Relaxed structures: TaWSi2C4

One point defect at a time was put into TaWSi2C4: C vacancy (next to 3 Ta and 1 W); Ta vacancy; Cu interstitial. The perfect cell has 32 atoms. Its lattice was held, and the atoms relaxed.

TaWSi2C4 (P3m1), relaxed in PBE (VASP):
{"group": "P3m1", "cell": {"a": 3.177, "c": 11.049}, "sites": [["C", "1a", 0, 0, 0.7286], ["C", "1b", "1/3", "2/3", 0.0094], ["C", "1b", "1/3", "2/3", 0.5011], ["C", "1c", "2/3", "1/3", 0.2744], ["Si", "1b", "1/3", "2/3", 0.6769], ["Si", "1c", "2/3", "1/3", 0.4473], ["Ta", "1a", 0, 0, 0.9245], ["W", "1b", "1/3", "2/3", 0.1899]]}

A neutral C vacancy (next to 3 Ta and 1 W) in TaWSi2C4 (P3m1), 32-atom cell, relaxed in PBE (VASP):
{"group": "P3m1", "cell": {"a": 6.354, "c": 11.049}, "sites": [["C", "1a", 0, 0, 0.4993], ["C", "1b", "1/3", "2/3", 0.2726], ["C", "1c", "2/3", "1/3", 0.7201], ["C", "3d", 0.0004, 0.5002, 0.4962], ["C", "3d", 0.1712, 0.3425, 0.7302], ["C", "3d", 0.3324, 0.1662, 0.2633], ["C", "3d", 0.5024, 0.0049, 0.0043], ["Si", "1a", 0, 0, 0.3165], ["Si", "1c", "2/3", "1/3", 0.5482], ["Si", "3d", 0.1668, 0.3336, 0.5538], ["Si", "3d", 0.5024, 0.0048, 0.3195], ["Ta", "1b", "1/3", "2/3", 0.0849], ["Ta", "3d", 0.2924, 0.1462, 0.0584], ["W", "1a", 0, 0, 0.826], ["W", "3d", 0.507, 0.014, 0.8189]]}

A neutral Ta vacancy in TaWSi2C4 (P3m1), 32-atom cell, relaxed in PBE (VASP):
{"group": "P3m1", "cell": {"a": 6.354, "c": 11.049}, "sites": [["C", "1a", 0, 0, 0.496], ["C", "1a", 0, 0, 0.9919], ["C", "1b", "1/3", "2/3", 0.2854], ["C", "1c", "2/3", "1/3", 0.7334], ["C", "3d", 0.0105, 0.5052, 0.9904], ["C", "3d", 0.1636, 0.3272, 0.7261], ["C", "3d", 0.3348, 0.1674, 0.2669], ["C", "3d", 0.5015, 0.003, 0.5003], ["Si", "1a", 0, 0, 0.3185], ["Si", "1c", "2/3", "1/3", 0.5582], ["Si", "3d", 0.0022, 0.5011, 0.3214], ["Si", "3d", 0.1666, 0.3332, 0.5516], ["Ta", "3d", 0.3408, 0.1704, 0.0701], ["W", "1a", 0, 0, 0.8073], ["W", "3d", 0.0077, 0.5038, 0.8152]]}

A neutral Cu interstitial in TaWSi2C4 (P3m1), 32-atom cell, relaxed in PBE (VASP):
{"group": "P3m1", "cell": {"a": 6.354, "c": 11.049}, "sites": [["C", "1a", 0, 0, 0.4991], ["C", "1a", 0, 0, 0.9692], ["C", "1b", "1/3", "2/3", 0.2736], ["C", "1c", "2/3", "1/3", 0.7439], ["C", "3d", 0.1656, 0.3311, 0.7194], ["C", "3d", 0.3351, 0.1676, 0.2796], ["C", "3d", 0.5014, 0.0028, 0.5029], ["C", "3d", 0.5061, 0.0122, 0.008], ["Cu", "1c", "2/3", "1/3", 0.9385], ["Si", "1a", 0, 0, 0.3233], ["Si", "1c", "2/3", "1/3", 0.5674], ["Si", "3d", 0.0006, 0.5003, 0.329], ["Si", "3d", 0.1665, 0.3331, 0.5498], ["Ta", "1b", "1/3", "2/3", 0.0678], ["Ta", "3d", 0.3006, 0.1503, 0.0885], ["W", "1a", 0, 0, 0.7929], ["W", "3d", 0.0464, 0.5232, 0.8202]]}
